Relaxed structures: Ba2CuMoSe6

In Ba2CuMoSe6, every Cu atom was replaced by Mn or Fe. Each began in the structure of Ba2CuMoSe6, and the atoms and the lattice relaxed within its symmetry.

Ba2CuMoSe6 (I4/m), spin-polarized, unstable to distortion according to a learned potential, relaxed in PBEsol (VASP):
{"group": "I4/m", "cell": {"a": 6.434, "c": 12.18}, "sites": [["Ba", "4d", 0, 0.5, 0.25], ["Cu", "2a", 0, 0, 0], ["Mo", "2b", 0, 0, 0.5], ["Se", "4e", 0, 0, 0.286], ["Se", "8h", 0.1338, 0.3526, 0]]}
